Relaxed structures: AuCu

In AuCu, one Cu atom in 18 was replaced by Co or Ag. All runs used one cell of 36 atoms, in which the atoms and the lattice relaxed.

AuCu (P-3m1), relaxed in r2SCAN:
{"group": "P-3m1", "cell": {"a": 2.786, "c": 8.874}, "sites": [["Au", "2d", "1/3", "2/3", 0.6469], ["Cu", "2d", "1/3", "2/3", 0.1073]]}

AuCu (P-3m1), relaxed in PBEsol:
{"group": "P-3m1", "cell": {"a": 2.766, "c": 8.788}, "sites": [["Au", "2d", "1/3", "2/3", 0.3553], ["Cu", "2d", "1/3", "2/3", 0.8916]]}

AuCu (P-3m1), relaxed in r2SCAN+rVV10:
{"group": "P-3m1", "cell": {"a": 2.774, "c": 8.812}, "sites": [["Au", "2d", "1/3", "2/3", 0.6461], ["Cu", "2d", "1/3", "2/3", 0.1076]]}

Co substituting for Cu in AuCu (P-3m1), 1 in 18, spin-polarized, relaxed in r2SCAN:
{"group": "R3m", "cell": {"a": 8.356, "c": 26.677}, "sites": [["Au", "3a", 0, 0, 0.2302], ["Au", "3a", 0, 0, 0.5616], ["Au", "3a", 0, 0, 0.8941], ["Au", "9b", 0.1108, 0.5554, 0.9944], ["Au", "9b", 0.1109, 0.2219, 0.6603], ["Au", "9b", 0.111, 0.222, 0.9922], ["Au", "18c", 0.0003, 0.3335, 0.2288], ["Co", "3a", 0, 0, 0.0751], ["Cu", "3a", 0, 0, 0.4091], ["Cu", "3a", 0, 0, 0.7424], ["Cu", "9b", 0.1084, 0.5542, 0.48], ["Cu", "9b", 0.1095, 0.5548, 0.1466], ["Cu", "9b", 0.1101, 0.2201, 0.1474], ["Cu", "18c", 0.0007, 0.3301, 0.0753]]}

Co substituting for Cu in AuCu (P-3m1), 1 in 18, spin-polarized, relaxed in PBEsol:
{"group": "R3m", "cell": {"a": 8.299, "c": 26.321}, "sites": [["Au", "3a", 0, 0, 0.1045], ["Au", "3a", 0, 0, 0.4376], ["Au", "3a", 0, 0, 0.7684], ["Au", "9b", 0.2216, 0.1108, 0.0083], ["Au", "9b", 0.2217, 0.1109, 0.3405], ["Au", "9b", 0.222, 0.444, 0.3396], ["Au", "18c", 0.0001, 0.3337, 0.1039], ["Co", "3a", 0, 0, 0.9259], ["Cu", "3a", 0, 0, 0.2583], ["Cu", "3a", 0, 0, 0.5914], ["Cu", "9b", 0.2149, 0.1075, 0.8525], ["Cu", "9b", 0.2214, 0.4428, 0.1865], ["Cu", "9b", 0.2222, 0.1111, 0.1863], ["Cu", "18c", 0.0065, 0.3389, 0.5916]]}

Co substituting for Cu in AuCu (P-3m1), 1 in 18, spin-polarized, relaxed in r2SCAN+rVV10:
{"group": "R3m", "cell": {"a": 8.318, "c": 26.484}, "sites": [["Au", "3a", 0, 0, 0.1056], ["Au", "3a", 0, 0, 0.438], ["Au", "3a", 0, 0, 0.7696], ["Au", "9b", 0.2219, 0.1109, 0.34], ["Au", "9b", 0.222, 0.111, 0.0081], ["Au", "9b", 0.2221, 0.4442, 0.3393], ["Au", "18c", 0.0001, 0.3332, 0.4375], ["Co", "3a", 0, 0, 0.9249], ["Cu", "3a", 0, 0, 0.2578], ["Cu", "3a", 0, 0, 0.5911], ["Cu", "9b", 0.2203, 0.1102, 0.8525], ["Cu", "9b", 0.221, 0.4419, 0.8533], ["Cu", "9b", 0.2215, 0.4431, 0.1866], ["Cu", "18c", 0.0036, 0.3362, 0.5914]]}

Ag substituting for Cu in AuCu (P-3m1), 1 in 18, relaxed in r2SCAN:
{"group": "R3m", "cell": {"a": 8.394, "c": 26.672}, "sites": [["Ag", "3a", 0, 0, 0.0812], ["Au", "3a", 0, 0, 0.2184], ["Au", "3a", 0, 0, 0.563], ["Au", "3a", 0, 0, 0.8935], ["Au", "9b", 0.1101, 0.5551, 0.6591], ["Au", "9b", 0.1104, 0.2209, 0.3254], ["Au", "9b", 0.1108, 0.5554, 0.3274], ["Au", "18c", 0.0003, 0.3341, 0.5637], ["Cu", "3a", 0, 0, 0.4088], ["Cu", "3a", 0, 0, 0.7428], ["Cu", "9b", 0.0694, 0.5347, 0.8146], ["Cu", "9b", 0.1058, 0.5529, 0.48], ["Cu", "9b", 0.1104, 0.5552, 0.1477], ["Cu", "18c", 0.0001, 0.3413, 0.0746]]}

Ag substituting for Cu in AuCu (P-3m1), 1 in 18, relaxed in PBEsol:
{"group": "R3m", "cell": {"a": 8.321, "c": 26.452}, "sites": [["Ag", "3a", 0, 0, 0.9207], ["Au", "3a", 0, 0, 0.1055], ["Au", "3a", 0, 0, 0.4361], ["Au", "3a", 0, 0, 0.7768], ["Au", "9b", 0.2212, 0.1106, 0.6752], ["Au", "9b", 0.2217, 0.4434, 0.6752], ["Au", "9b", 0.2221, 0.4442, 0.0065], ["Au", "18c", 0.0006, 0.3339, 0.7695], ["Cu", "3a", 0, 0, 0.2578], ["Cu", "3a", 0, 0, 0.592], ["Cu", "9b", 0.2063, 0.4127, 0.5182], ["Cu", "9b", 0.2202, 0.4404, 0.853], ["Cu", "9b", 0.2211, 0.1106, 0.5187], ["Cu", "18c", 0.0073, 0.3346, 0.2589]]}

Ag substituting for Cu in AuCu (P-3m1), 1 in 18, relaxed in r2SCAN+rVV10:
{"group": "R3m", "cell": {"a": 8.352, "c": 26.495}, "sites": [["Ag", "3a", 0, 0, 0.0808], ["Au", "3a", 0, 0, 0.2199], ["Au", "3a", 0, 0, 0.5634], ["Au", "3a", 0, 0, 0.8939], ["Au", "9b", 0.1102, 0.5551, 0.6588], ["Au", "9b", 0.1105, 0.2209, 0.325], ["Au", "9b", 0.1109, 0.5554, 0.3272], ["Au", "18c", 0.0003, 0.3329, 0.8971], ["Cu", "3a", 0, 0, 0.4085], ["Cu", "3a", 0, 0, 0.7426], ["Cu", "9b", 0.0722, 0.5361, 0.8147], ["Cu", "9b", 0.1061, 0.553, 0.4801], ["Cu", "9b", 0.111, 0.2221, 0.4811], ["Cu", "18c", 0.0005, 0.3412, 0.0745]]}
